Tetragonal Ta2W2Ti from first principles

This crystal was built from Ta2W2Mo (I4mm; itself made from W by substitution) by replacing Mo by Ti.

We optimised the atoms and lattice with plane-wave r2SCAN in our DFT code, keeping the symmetry. For comparison we relaxed it with the hybrid HSE06 (our DFT code).

Computing times, on virtual CPUs of a shared AMD EPYC server
Method | k-points | One run
r2SCAN (our DFT code) | 11×11×11 | 90 s on 1 CPU
r2SCAN+rVV10 (VASP) | 11×11×11 | not given
HSE12s (our DFT code) | 9×9×9 | 72 s on 8 CPUs
HSE06 (our DFT code) | 9×9×9 | 70 s on 8 CPUs
PBEsol+DMFT (w2dynamics) | 12×12×12 | not given
One run is the wall time to compute the 5-atom cell from scratch, at fixed geometry with those k-points, plus any analysis of its bands, orbitals and charges, which differs between methods. DMFT's k-points and times are for primitive cells, which can have fewer atoms, and one run covers its bands and all the iterations of its loop.

The plasma energy is the unscreened one, from the bands' slopes on the Fermi surface, which was sampled on a fine grid of its own, and not on the k-mesh. It is not the plasmon's energy, which is shifted by transitions between bands. Among metals that have been measured, Drude fits to optical data mostly come within 10% of such values for simple and noble metals. They are up to about 40% lower for transition metals and their compounds, and lower still for strongly correlated ones. The mean over directions is a root mean square. Spin-orbit coupling can matter with Ta and W: in tests on metals with 5d elements, it lowered the plasma energy by 5% typically and 17% at most. The resistivity is only the part that phonons cause in a perfect, ordered crystal, by the Boltzmann equation with harmonic phonons and no thermal expansion. In tests, half of 74 compounds measured 1.1 to 2 times r2SCAN's value, or 1.2 to 2.1 times PBEsol's, in part from their defects. A quarter measured more, carbides often several times as much, and a few about a third less than was computed. Spin-orbit coupling is left out, and can matter with Ta or W: in tests with Ta, W, Re, Ir and Pt, leaving it out put the resistivity 4 to 36% low. With a mean free path under about 3 nm a real metal's resistivity begins to saturate. That is left out, and may be why PBEsol puts titanium's and vanadium's about 25% high. Vanadium's is 60% high in r2SCAN, which makes its coupling too strong. The mean over directions is the inverse of the mean conductivity, and is near a polycrystal's value. HSE06 tends to make a metal's bands too wide and its moments too large, so a GGA is often nearer to measurement.

The crystal is tetragonal (I4mm). Its primitive cell in POSCAR format:
Ta2W2Ti
1.0
0 -3.2383 0
-3.2383 0 0
1.6191 -1.6191 -8.0073
Ti Ta W
1 2 2
Direct
0.6057 0.3943 0.7886
0.9957 0.0043 0.0086
0.7986 0.2014 0.4028
0.4011 0.5989 0.1977
0.1989 0.8011 0.6023

Property | r2SCAN | HSE06
Formation energy (eV/atom) | −0.008 | 0.015
Volume per atom (Å³) | 16.79 | 16.83
Resistivity from phonons at 300 K (mean over directions), in μΩ cm | 31.7 | n/a
Drude plasma energy (mean over directions), in eV | 6.03 | n/a

It has no band gap in r2SCAN, and the states at the Fermi level are mainly W d, Ta d and Ti d. It has none in HSE12s or HSE06 either. Dynamical mean-field theory (PBEsol+DMFT in w2dynamics; U = 3.7 eV and J = 0.57 eV on Ti d) describes the paramagnet at 600 K. Such results depend on U and J. The paramagnet is a Fermi liquid. It has a mass enhancement of 1.0 and no large unscreened d moment.

At 0 K, r2SCAN finds no imaginary vibration in a supercell of 320 atoms.